Relaxed structures: Co2Ni3Al5

In Co2Ni3Al5, a fraction x of the Ni atoms was replaced by Ir. Every composition used one cell of 10 atoms with 3 of these sites, and the atoms and the lattice relaxed.

Co2Ni3Al5 (C2/m), relaxed in PBEsol:
{"group": "C2/m", "cell": {"a": 12.186, "b": 4.005, "c": 4.94, "beta": 106.51}, "sites": [["Al", "2c", 0, 0, 0.5], ["Al", "4i", 0.0997, 0.5, 0.8976], ["Al", "4i", 0.1997, 0, 0.3011], ["Co", "4i", 0.0981, 0.5, 0.3978], ["Ni", "2a", 0, 0, 0], ["Ni", "4i", 0.2028, 0, 0.7953]]}

Co2Ni3Al5 (C2/m), relaxed in HSE06:
{"group": "C2/m", "cell": {"a": 12.089, "b": 4.011, "c": 4.943, "beta": 106.1}, "sites": [["Al", "2c", 0, 0, 0.5], ["Al", "4i", 0.1011, 0.5, 0.8972], ["Al", "4i", 0.2, 0, 0.2989], ["Co", "4i", 0.0962, 0.5, 0.3945], ["Ni", "2a", 0, 0, 0], ["Ni", "4i", 0.2025, 0, 0.784]]}

Co2Ni2IrAl5 (C2/m), relaxed in PBEsol:
{"group": "C2/m", "cell": {"a": 11.971, "b": 4.117, "c": 5.005, "beta": 104.22}, "sites": [["Al", "2c", 0, 0, 0.5], ["Al", "4i", 0.1031, 0.5, 0.891], ["Al", "4i", 0.2034, 0, 0.3068], ["Co", "4i", 0.0993, 0.5, 0.3908], ["Ir", "2a", 0, 0, 0], ["Ni", "4i", 0.1994, 0, 0.7916]]}

Co2Ni2IrAl5 (C2/m), relaxed in HSE06:
{"group": "C2/m", "cell": {"a": 11.95, "b": 4.103, "c": 5.01, "beta": 104.05}, "sites": [["Al", "2c", 0, 0, 0.5], ["Al", "4i", 0.1035, 0.5, 0.8917], ["Al", "4i", 0.2033, 0, 0.3031], ["Co", "4i", 0.0988, 0.5, 0.3901], ["Ir", "2a", 0, 0, 0], ["Ni", "4i", 0.1969, 0, 0.779]]}

Co2NiIr2Al5 (Cm), spin-polarized, relaxed in PBEsol:
{"group": "Cm", "cell": {"a": 12.327, "b": 4.119, "c": 5.053, "beta": 105.86}, "sites": [["Al", "2a", 0.0987, 0.5, 0.8969], ["Al", "2a", 0.2035, 0, 0.3039], ["Al", "2a", 0.3004, 0.5, 0.6844], ["Al", "2a", 0.4011, 0, 0.1157], ["Al", "2a", 0.4964, 0.5, 0.4981], ["Co", "2a", 0.0991, 0.5, 0.4002], ["Co", "2a", 0.4002, 0, 0.6087], ["Ir", "2a", 0.0001, 0, 0.0039], ["Ir", "2a", 0.2015, 0, 0.7973], ["Ni", "2a", 0.299, 0.5, 0.1909]]}

Co2NiIr2Al5 (Cm), spin-polarized, relaxed in HSE06:
{"group": "Cm", "cell": {"a": 12.458, "b": 4.148, "c": 5.093, "beta": 105.88}, "sites": [["Al", "2a", 0.0983, 0.5, 0.8961], ["Al", "2a", 0.2018, 0, 0.3038], ["Al", "2a", 0.3006, 0.5, 0.6944], ["Al", "2a", 0.4011, 0, 0.1076], ["Al", "2a", 0.4977, 0.5, 0.4979], ["Co", "2a", 0.1015, 0.5, 0.4009], ["Co", "2a", 0.3973, 0, 0.6007], ["Ir", "2a", 0.2007, 0, 0.8018], ["Ir", "2a", 0.4999, 0.5, 0.0029], ["Ni", "2a", 0.301, 0.5, 0.1939]]}

Co2Ir3Al5 (C2/m), relaxed in r2SCAN:
{"group": "C2/m", "cell": {"a": 12.475, "b": 4.148, "c": 5.099, "beta": 106.1}, "sites": [["Al", "2c", 0, 0, 0.5], ["Al", "4i", 0.0964, 0.5, 0.8913], ["Al", "4i", 0.2, 0, 0.3077], ["Co", "4i", 0.1002, 0.5, 0.3998], ["Ir", "2a", 0, 0, 0], ["Ir", "4i", 0.2003, 0, 0.7977]]}

Co2Ir3Al5 (C2/m), relaxed in PBEsol:
{"group": "C2/m", "cell": {"a": 12.457, "b": 4.145, "c": 5.094, "beta": 106.09}, "sites": [["Al", "2c", 0, 0, 0.5], ["Al", "4i", 0.0961, 0.5, 0.8904], ["Al", "4i", 0.2, 0, 0.3088], ["Co", "4i", 0.1006, 0.5, 0.3996], ["Ir", "2a", 0, 0, 0], ["Ir", "4i", 0.2003, 0, 0.7994]]}

Co2Ir3Al5 (C2/m), relaxed in HSE06:
{"group": "C2/m", "cell": {"a": 12.44, "b": 4.136, "c": 5.084, "beta": 106.11}, "sites": [["Al", "2c", 0, 0, 0.5], ["Al", "4i", 0.0967, 0.5, 0.8923], ["Al", "4i", 0.2, 0, 0.3071], ["Co", "4i", 0.1001, 0.5, 0.3998], ["Ir", "2a", 0, 0, 0], ["Ir", "4i", 0.1999, 0, 0.7967]]}
